Relaxed structures: K2PbSiTe4

Films of K2PbSiTe4 with (010) faces were cut to different thicknesses. Each has the bulk's composition, and bare surfaces. Indices refer to the conventional cell of the ordered crystal (C2/m). The in-plane lattice was held at the bulk's, and all atoms relaxed.

The (010) surface of K2PbSiTe4 (C2/m), 4.2 Å film, relaxed in PBE:
16
Lattice="7.9048 0.0002 0 -3.5033 16.4667 0 0 0 15.1079" pbc="T T F"
Te 3.488 6.485 5.828
Te 0.913 9.982 5.828
Te 5.741 1.246 6.582
Te -1.34 15.221 6.582
K 1.238 3.877 6.679
Pb -1.752 8.233 6.657
K 3.163 12.59 6.679
Si 2.201 8.233 7.148
Si 3.952 0 7.96
K 4.915 4.356 8.428
K -0.514 12.11 8.428
Pb 0 0 8.45
Te 0.412 6.987 8.526
Te 3.99 9.479 8.526
Te 2.665 1.748 9.28
Te 1.736 14.718 9.28

The (010) surface of K2PbSiTe4 (C2/m), 6.3 Å film, relaxed in PBE:
24
Lattice="7.9048 0.0002 0 -3.5033 16.4667 0 0 0 17.2158" pbc="T T F"
Te 5.956 1.068 5.957
Te -1.555 15.399 5.957
K 1.1 4.178 6.12
K 3.301 12.289 6.12
Pb -1.752 8.233 6.61
Te 3.314 6.685 6.653
Te 1.088 9.782 6.653
Si 3.952 0 6.959
Pb 0 0 8.608
Te 2.836 1.741 8.608
K 5.072 4.372 8.608
Te -0.108 6.514 8.608
Si 2.201 8.233 8.608
Te 4.51 9.953 8.608
K -0.67 12.095 8.608
Te 1.566 14.726 8.608
Si 3.952 0 10.257
Te 3.314 6.685 10.562
Pb -1.752 8.233 10.606
Te 1.088 9.782 10.562
K 1.1 4.178 11.096
K 3.301 12.289 11.096
Te 5.956 1.068 11.258
Te -1.555 15.399 11.258

The (010) surface of K2PbSiTe4 (C2/m), 8.4 Å film, relaxed in PBE:
32
Lattice="7.9048 0.0002 0 -3.5033 16.4667 0 0 0 19.3236" pbc="T T F"
Te 3.457 6.486 5.255
Te 0.944 9.981 5.255
Pb -1.752 8.233 5.937
K 1.279 3.777 6.049
K 3.123 12.69 6.049
Te 5.837 1.172 6.297
Te -1.436 15.294 6.297
Si 2.201 8.233 6.583
Si 3.952 0 7.577
Te 0.327 6.907 7.845
Te 4.074 9.559 7.845
K 4.954 4.486 7.884
K -0.552 11.981 7.884
Pb 0 0 8.374
Te 2.695 1.906 8.747
Te 1.706 14.561 8.747
Te 3.458 6.327 10.577
Te 0.943 10.139 10.577
Pb -1.752 8.233 10.95
K 1.199 3.747 11.44
K 3.202 12.719 11.44
Te 5.826 1.326 11.479
Te -1.425 15.141 11.479
Si 2.201 8.233 11.747
Si 3.952 0 12.741
Te 0.316 7.061 13.026
Te 4.085 9.406 13.026
K 4.875 4.457 13.275
K -0.473 12.01 13.275
Pb 0 0 13.387
Te 2.696 1.748 14.069
Te 1.706 14.719 14.069

The (010) surface of K2PbSiTe4 (C2/m), 10.5 Å film, relaxed in PBE:
40
Lattice="7.9048 0.0002 0 -3.5033 16.4667 0 0 0 21.4315" pbc="T T F"
Te 5.76 1.183 5.848
Te -1.359 15.284 5.848
K 1.437 3.648 6.139
K 2.964 12.819 6.139
Pb -1.752 8.233 6.555
Te 3.376 6.526 6.988
Te 1.025 9.941 6.988
Si 3.952 0 7.096
K 5.35 3.95 8.267
K -0.948 12.517 8.267
Pb 0 0 8.415
Te -0.101 6.522 8.451
Te 4.503 9.945 8.451
Si 2.201 8.233 8.642
Te 2.804 1.665 8.731
Te 1.597 14.802 8.731
Si 3.952 0 10.716
Te 6.372 1.659 10.716
K 1.052 4.067 10.716
Te 3.264 6.739 10.716
Pb -1.752 8.233 10.716
Te 1.138 9.728 10.716
K 3.35 12.4 10.716
Te -1.97 14.808 10.716
Te 2.804 1.665 12.7
Te 1.597 14.802 12.7
Si 2.201 8.233 12.79
Pb 0 0 13.016
Te -0.101 6.522 12.981
Te 4.503 9.945 12.981
K 5.35 3.95 13.165
K -0.948 12.517 13.165
Si 3.952 0 14.336
Te 3.376 6.526 14.444
Te 1.025 9.941 14.444
Pb -1.752 8.233 14.876
K 1.437 3.648 15.293
K 2.964 12.819 15.293
Te 5.76 1.183 15.584
Te -1.359 15.284 15.584
